Computed properties of Li3GaO3 (R32)

Li3GaO3 was built from Ag3BO3 (R32) by replacing B by Ga, then replacing Ag by Li.

Structure relaxed by PBEsol in the program VASP. Relaxed separately: the machine-learned potential MACE-MPA-0.

Computing times, on virtual CPUs of a shared Intel Xeon server
Method | k-points | One run
PBEsol (VASP) | 13×13×13 | 4.5 min on 1 CPU
MACE-MPA-0 | n/a | under 1 s on 1 CPU
One run is the wall time to compute the 7-atom cell from scratch, at fixed geometry with those k-points, plus any analysis of its bands, orbitals and charges, which differs between methods.

A machine-learned potential finds that this structure, once disturbed, distorts and gains at least 204 meV per atom.

data_Li3GaO3
_symmetry_space_group_name_H-M 'R32'
_symmetry_Int_Tables_number 155
_cell_length_a 10.284
_cell_length_b 10.284
_cell_length_c 3.099
_cell_angle_alpha 90
_cell_angle_beta 90
_cell_angle_gamma 120
loop_
_atom_site_label
_atom_site_fract_x
_atom_site_fract_y
_atom_site_fract_z
Ga1 0 0 0
O1 0 0.1732 0
Li1 0 0.462 0

Ga has 3 O at 1.78 Å.

At 0 K, MACE-MPA-0 finds it unstable, with imaginary vibration at the zone centre (down to 290i cm⁻¹).

Band gap (eV): PBEsol gives 2.11
Formation energy (eV/atom): PBEsol gives −1.694, MACE-MPA-0 gives −1.746
Volume per atom (Å³): PBEsol gives 13.51, MACE-MPA-0 gives 14.28
Harmonic-mean electron mass (m_e): PBEsol gives 0.515
Harmonic-mean hole mass (m_e): PBEsol gives 2.12

In PBEsol the gap is indirect; the valence edge is mainly O p.